Relaxed structures: Ti7Nb2

A uniaxial stress strained Ti7Nb2 along [0001]. Positive strain is tensile. The atoms and the rest of the lattice relaxed, so that the only stress is the imposed one.

Ti7Nb2 (P-6m2), -1.6% uniaxial strain along [0001], relaxed in PBE (VASP):
{"group": "P-6m2", "cell": {"a": 4.654, "c": 8.266}, "sites": [["Nb", "2g", 0, 0, 0.1671], ["Ti", "1b", 0, 0, 0.5], ["Ti", "1d", "1/3", "2/3", 0.5], ["Ti", "1e", "2/3", "1/3", 0], ["Ti", "2h", "1/3", "2/3", 0.1665], ["Ti", "2i", "2/3", "1/3", 0.3343]]}

Ti7Nb2 (P-6m2), -0.8% uniaxial strain along [0001], relaxed in PBE (VASP):
{"group": "P-6m2", "cell": {"a": 4.645, "c": 8.333}, "sites": [["Nb", "2g", 0, 0, 0.1671], ["Ti", "1b", 0, 0, 0.5], ["Ti", "1d", "1/3", "2/3", 0.5], ["Ti", "1e", "2/3", "1/3", 0], ["Ti", "2h", "1/3", "2/3", 0.1665], ["Ti", "2i", "2/3", "1/3", 0.3345]]}

Ti7Nb2 (P-6m2), +0.8% uniaxial strain along [0001], relaxed in PBE (VASP):
{"group": "P-6m2", "cell": {"a": 4.627, "c": 8.468}, "sites": [["Nb", "2g", 0, 0, 0.1673], ["Ti", "1b", 0, 0, 0.5], ["Ti", "1d", "1/3", "2/3", 0.5], ["Ti", "1e", "2/3", "1/3", 0], ["Ti", "2h", "1/3", "2/3", 0.1664], ["Ti", "2i", "2/3", "1/3", 0.3351]]}

Ti7Nb2 (P-6m2), +1.6% uniaxial strain along [0001], relaxed in PBE (VASP):
{"group": "P-6m2", "cell": {"a": 4.618, "c": 8.535}, "sites": [["Nb", "2g", 0, 0, 0.1673], ["Ti", "1b", 0, 0, 0.5], ["Ti", "1d", "1/3", "2/3", 0.5], ["Ti", "1e", "2/3", "1/3", 0], ["Ti", "2h", "1/3", "2/3", 0.1664], ["Ti", "2i", "2/3", "1/3", 0.3355]]}

Ti7Nb2 (P-6m2), +1.6% uniaxial strain along [0001], other dimensions held, relaxed in PBE (VASP):
{"group": "P-6m2", "cell": {"a": 4.636, "c": 8.535}, "sites": [["Nb", "2g", 0, 0, 0.1672], ["Ti", "1b", 0, 0, 0.5], ["Ti", "1d", "1/3", "2/3", 0.5], ["Ti", "1e", "2/3", "1/3", 0], ["Ti", "2h", "1/3", "2/3", 0.1664], ["Ti", "2i", "2/3", "1/3", 0.3353]]}
